Crystal record: Ni2Al3InO8 (R-3m)

This crystal was built from NiAl2O4 (Fd-3m) by replacing 25% of the Al by In in an ordered pattern.

How was it computed?
VASP relaxed the cell in r2SCAN, with PBE PAW potentials (O, Al, Ni, In_d), a 520 eV cutoff, Gaussian smearing of 0.1 eV. That geometry also served for the hybrid HSE06 (VASP). A copy was also relaxed with PBEsol (VASP).

Computing times, on virtual CPUs of a shared Intel Xeon server
Method | k-points | One run
r2SCAN (VASP) | 7×7×7 | not given
PBEsol (VASP) | 7×7×7 | not given
HSE06 (VASP) | 4×4×4 | not given
PBEsol+DMFT (w2dynamics) | 8×8×8 | 12 min on 8 CPUs
One run is the wall time to compute the 14-atom cell from scratch, at fixed geometry with those k-points, plus any analysis of its bands, orbitals and charges, which differs between methods. DMFT's k-points and times are for primitive cells, which can have fewer atoms, and one run covers its bands and all the iterations of its loop.

Bulk Ni2Al3InO8 was computed with parallel spins. At its relaxed geometry under PBEsol, one antiparallel start ends within 15 meV per magnetic atom, so the true order is left open.

Where are the atoms?
data_Ni2Al3InO8
_symmetry_space_group_name_H-M 'R-3m'
_symmetry_Int_Tables_number 166
_cell_length_a 5.729
_cell_length_b 5.729
_cell_length_c 15.043
_cell_angle_alpha 90
_cell_angle_beta 90
_cell_angle_gamma 120
loop_
_atom_site_label
_atom_site_fract_x
_atom_site_fract_y
_atom_site_fract_z
O1 0 0 0.2655
O2 0.1768 0.3537 0.0693
In1 0 0 0.5
Al1 0 0.5 0
Ni1 0 0 0.127

What is known of its stability?
At 0 K, the machine-learned potential CHGNet 0.3.0 finds no imaginary vibration at the zone centre. Its r2SCAN energy of mixing from NiAl2O4 and NiIn2O4 in the Fd-3m structure is −39 meV/atom.

What does the calculation predict?
Property | r2SCAN | HSE06 | PBEsol
Band gap (eV) | 1.52 | 3.96 | 0.00
Formation energy (eV/atom) | −2.376 | n/a | −2.059
Spin moment per atom (μB) | 0.29 | 0.29 | 0.29
Volume per atom (Å³) | 10.18 | n/a | 10.14

In r2SCAN the valence edge is mainly Ni d and O p; the conduction edge is mainly Ni d. Dynamical mean-field theory (PBEsol+DMFT in w2dynamics; U = 8.9 eV and J = 0.93 eV on Ni d; a static U of 8 eV on O p) describes the paramagnet at 600 K. Such results depend on U and J, and a gap is typically 0.6 eV off. The paramagnet is an insulator, whose states are 55% Ni d just below the gap and 89% just above. It has a gap of about 4.4 eV and unscreened d moments of up to 1.9 μB.